Relaxed structures: PtPdAl2

In PtPdAl2, every Pt atom was replaced by Ru or Ag. Each began in the structure of PtPdAl2, and the atoms and the lattice relaxed within its symmetry.

PtPdAl2 (Fm-3m), relaxed in AM05 (Quantum ESPRESSO):
{"group": "Fm-3m", "cell": {"a": 6.095}, "sites": [["Al", "8c", 0.25, 0.25, 0.25], ["Pd", "4a", 0, 0, 0], ["Pt", "4b", 0, 0, 0.5]]}

PtPdAl2 (Fm-3m), relaxed in r2SCAN-L (VASP):
{"group": "Fm-3m", "cell": {"a": 6.135}, "sites": [["Al", "8c", 0.25, 0.25, 0.25], ["Pd", "4a", 0, 0, 0], ["Pt", "4b", 0, 0, 0.5]]}

PtPdAl2 (Fm-3m), relaxed in revTPSS (VASP):
{"group": "Fm-3m", "cell": {"a": 6.103}, "sites": [["Al", "8c", 0.25, 0.25, 0.25], ["Pd", "4a", 0, 0, 0], ["Pt", "4b", 0, 0, 0.5]]}

PtPdAl2 (Fm-3m), relaxed in LDA (SIESTA):
{"group": "Fm-3m", "cell": {"a": 6.057}, "sites": [["Al", "8c", 0.25, 0.25, 0.25], ["Pd", "4a", 0, 0, 0], ["Pt", "4b", 0, 0, 0.5]]}

RuPdAl2 (Fm-3m), relaxed in r2SCAN (our DFT code):
{"group": "Fm-3m", "cell": {"a": 6.005}, "sites": [["Al", "8c", 0.25, 0.25, 0.25], ["Pd", "4a", 0, 0, 0], ["Ru", "4b", 0, 0, 0.5]]}

RuPdAl2 (Fm-3m), relaxed in PBEsol (our DFT code):
{"group": "Fm-3m", "cell": {"a": 5.992}, "sites": [["Al", "8c", 0.25, 0.25, 0.25], ["Pd", "4a", 0, 0, 0], ["Ru", "4b", 0, 0, 0.5]]}

RuPdAl2 (Fm-3m), relaxed in revTPSS (VASP):
{"group": "Fm-3m", "cell": {"a": 6.0}, "sites": [["Al", "8c", 0.25, 0.25, 0.25], ["Pd", "4a", 0, 0, 0], ["Ru", "4b", 0, 0, 0.5]]}

RuPdAl2 (Fm-3m), relaxed in LDA (SIESTA):
{"group": "Fm-3m", "cell": {"a": 5.95}, "sites": [["Al", "8c", 0.25, 0.25, 0.25], ["Pd", "4a", 0, 0, 0], ["Ru", "4b", 0, 0, 0.5]]}

AgPdAl2 (Fm-3m), relaxed in PBEsol (our DFT code):
{"group": "Fm-3m", "cell": {"a": 6.195}, "sites": [["Ag", "4b", 0, 0, 0.5], ["Al", "8c", 0.25, 0.25, 0.25], ["Pd", "4a", 0, 0, 0]]}

AgPdAl2 (Fm-3m), relaxed in AM05 (Quantum ESPRESSO):
{"group": "Fm-3m", "cell": {"a": 6.191}, "sites": [["Ag", "4b", 0, 0, 0.5], ["Al", "8c", 0.25, 0.25, 0.25], ["Pd", "4a", 0, 0, 0]]}

AgPdAl2 (Fm-3m), relaxed in r2SCAN-L (VASP):
{"group": "Fm-3m", "cell": {"a": 6.235}, "sites": [["Ag", "4b", 0, 0, 0.5], ["Al", "8c", 0.25, 0.25, 0.25], ["Pd", "4a", 0, 0, 0]]}

AgPdAl2 (Fm-3m), relaxed in revTPSS (VASP):
{"group": "Fm-3m", "cell": {"a": 6.201}, "sites": [["Ag", "4b", 0, 0, 0.5], ["Al", "8c", 0.25, 0.25, 0.25], ["Pd", "4a", 0, 0, 0]]}

AgPdAl2 (Fm-3m), relaxed in LDA (SIESTA):
{"group": "Fm-3m", "cell": {"a": 6.146}, "sites": [["Ag", "4b", 0, 0, 0.5], ["Al", "8c", 0.25, 0.25, 0.25], ["Pd", "4a", 0, 0, 0]]}
